Orthorhombic Hf3TiNi6 from first principles

Hf3TiNi6 was built from Hf2Pt3 (I4/mmm) by replacing 25% of the Hf by Ti in an ordered pattern, then replacing Pt by Ni.

How was it computed?
We optimised the atoms and lattice with plane-wave r2SCAN in VASP, keeping the symmetry. For comparison we relaxed it with the machine-learned potential PET-OMat-S.

Computing times, on virtual CPUs of a shared Intel Xeon server
Method | k-points | One run
r2SCAN (VASP) | 7×7×7 | not given
r2SCAN (GPAW) | 7×7×7 | 12 min on 8 CPUs
PET-OMat-S | n/a | under 1 s on 1 CPU
PBEsol+DMFT (w2dynamics) | 8×8×8 | not given
One run is the wall time to compute the 10-atom cell from scratch, at fixed geometry with those k-points, plus any analysis of its bands, orbitals and charges, which differs between methods. DMFT's k-points and times are for primitive cells, which can have fewer atoms, and one run covers its bands and all the iterations of its loop.

The properties listed below are for a state with no moment on Ni. The density of states is a broadened average over interpolated bands, and can be 20% or more from the value at the Fermi level itself.

Where are the atoms?
data_Hf3TiNi6
_symmetry_space_group_name_H-M 'Amm2'
_symmetry_Int_Tables_number 38
_cell_length_a 4.528
_cell_length_b 4.532
_cell_length_c 13.767
_cell_angle_alpha 90
_cell_angle_beta 90
_cell_angle_gamma 90
loop_
_atom_site_label
_atom_site_fract_x
_atom_site_fract_y
_atom_site_fract_z
Ti1 0 0 0.3859
Hf1 0.5 0 0.8894
Hf2 0.5 0 0.1119
Hf3 0 0 0.6072
Ni1 0 0 0.998
Ni2 0.5 0 0.4979
Ni3 0 0 0.2061
Ni4 0.5 0 0.7002
Ni5 0.5 0 0.3024
Ni6 0 0 0.8011

What does the calculation predict?
Formation energy (eV/atom): r2SCAN gives −0.429, PET-OMat-S gives −0.450
Volume per atom (Å³): r2SCAN gives 14.13, PET-OMat-S gives 14.41
Density of states at E_F (states/eV per atom): r2SCAN gives 0.56

It has no band gap in r2SCAN. Dynamical mean-field theory (PBEsol+DMFT in w2dynamics; U = 8.5 eV and J = 0.93 eV on Ni d; U = 3.7 eV and J = 0.57 eV on Ti d) describes the paramagnet at 600 K. Such results depend on U and J. The paramagnet is a Fermi liquid. It has a mass enhancement of 1.2 and no large unscreened d moment.

What is known of its stability?
At 0 K, PET-OMat-S finds it unstable, with imaginary vibration at the zone centre (down to 29i cm⁻¹).